Relaxed structures: PdAu4Al

Films of PdAu4Al with (010) faces were cut to different thicknesses. Each has the bulk's composition, and bare surfaces. Indices refer to the conventional cell of the ordered crystal (Amm2). The in-plane lattice was held at the bulk's, and all atoms relaxed.

The (010) surface of PdAu4Al (Amm2), 4.0 Å film, relaxed in PBEsol:
12
Lattice="4.1104 0 0 0 12.1065 0 0 0 14.9885" pbc="T T F"
Au 0 10.155 6.145
Au 2.055 0.223 6.437
Au 2.055 8.131 6.355
Au 0 2.217 6.718
Pd 0 5.814 6.765
Al 2.055 4.154 7.07
Al 2.055 10.207 7.919
Pd 0 11.867 8.224
Au 0 8.27 8.271
Au 2.055 2.078 8.634
Au 2.055 6.276 8.552
Au 0 4.101 8.844

The (010) surface of PdAu4Al (Amm2), 6.0 Å film, relaxed in PBEsol:
18
Lattice="4.1104 0 0 0 12.1065 0 0 0 16.9769" pbc="T T F"
Au 0 2.212 6.351
Pd 0 5.631 6.444
Au 2.055 0.185 6.494
Al 2.055 4.054 6.486
Au 0 10.274 6.76
Au 2.055 8.43 6.85
Pd 0 0.27 8.488
Au 2.055 2.16 8.488
Au 0 3.968 8.488
Au 2.055 5.881 8.488
Au 0 7.666 8.488
Al 2.055 10.561 8.488
Au 2.055 8.43 10.127
Au 0 10.274 10.217
Au 2.055 0.185 10.483
Al 2.055 4.054 10.491
Pd 0 5.631 10.533
Au 0 2.212 10.626

The (010) surface of PdAu4Al (Amm2), 8.0 Å film, relaxed in PBEsol:
24
Lattice="4.1104 0 0 0 12.1065 0 0 0 18.9654" pbc="T T F"
Au 0 10.596 6.426
Au 2.055 0.439 6.501
Au 0 2.291 6.615
Au 2.055 8.788 6.604
Al 2.055 3.747 6.737
Pd 0 5.124 6.676
Au 0 7.622 7.904
Al 2.055 10.677 8.242
Au 2.055 5.824 8.398
Pd 0 0.268 8.529
Au 2.055 2.12 8.924
Au 0 3.89 9.236
Au 0 9.943 9.729
Au 2.055 8.173 10.041
Pd 0 6.321 10.436
Au 2.055 11.877 10.567
Al 2.055 4.624 10.723
Au 0 1.569 11.061
Al 2.055 9.8 12.228
Pd 0 11.177 12.29
Au 2.055 2.734 12.362
Au 0 8.345 12.351
Au 0 4.542 12.539
Au 2.055 6.492 12.465
